Relaxed structures: HfTe

The outermost plane of Te on both faces of a (11-20) film of HfTe was replaced by S or Se. The film has 8 atoms in its cell. They relaxed, at the in-plane lattice that an earlier step gave it.

A (11-20) film of HfTe, about 7 Å thick, relaxed in PBEsol:
8
Lattice="3.8474 0 0 0 6.3911 0 0 0 18.5349" pbc="T T F"
Te 1.924 5.393 6.147
Hf 0 3.491 7.052
Te 1.924 1.944 8.335
Hf 0 6.216 8.329
Hf 0 3.02 10.206
Te 1.924 5.139 10.2
Hf 0 0.295 11.483
Te 1.924 2.197 12.388

A (11-20) film of HfTe, about 7 Å thick, relaxed in r2SCAN:
8
Lattice="3.8474 0 0 0 6.3911 0 0 0 18.5349" pbc="T T F"
Te 1.924 5.383 6.055
Hf 0 3.501 7.02
Te 1.924 1.949 8.311
Hf 0 6.211 8.309
Hf 0 3.015 10.226
Te 1.924 5.144 10.224
Hf 0 0.305 11.515
Te 1.924 2.187 12.48

A (11-20) film of HfTe, about 7 Å thick, with S for the outermost Te, relaxed in PBEsol:
8
Lattice="3.8474 0 0 0 6.3911 0 0 0 19.2438" pbc="T T F"
S 1.924 5.254 7.122
Hf 0 3.631 7.394
Te 1.924 1.954 8.532
Hf 0 6.204 8.771
Hf 0 3.009 10.472
Te 1.924 5.149 10.711
Hf 0 0.436 11.85
S 1.924 2.058 12.121

A (11-20) film of HfTe, about 7 Å thick, with S for the outermost Te, relaxed in r2SCAN:
8
Lattice="3.8474 0 0 0 6.3911 0 0 0 19.2438" pbc="T T F"
S 1.924 5.252 6.991
Hf 0 3.634 7.377
Te 1.924 1.952 8.527
Hf 0 6.205 8.748
Hf 0 3.009 10.495
Te 1.924 5.148 10.717
Hf 0 0.438 11.867
S 1.924 2.056 12.253

A (11-20) film of HfTe, about 7 Å thick, with Se for the outermost Te, relaxed in PBEsol:
8
Lattice="3.8474 0 0 0 6.3911 0 0 0 19.2438" pbc="T T F"
Se 1.924 5.312 6.84
Hf 0 3.562 7.412
Te 1.924 1.95 8.611
Hf 0 6.22 8.728
Hf 0 3.024 10.515
Te 1.924 5.145 10.633
Hf 0 0.366 11.832
Se 1.924 2.116 12.404

A (11-20) film of HfTe, about 7 Å thick, with Se for the outermost Te, relaxed in r2SCAN:
8
Lattice="3.8474 0 0 0 6.3911 0 0 0 19.2438" pbc="T T F"
Se 1.924 5.305 6.738
Hf 0 3.573 7.381
Te 1.924 1.952 8.59
Hf 0 6.214 8.711
Hf 0 3.018 10.533
Te 1.924 5.147 10.653
Hf 0 0.377 11.862
Se 1.924 2.109 12.506
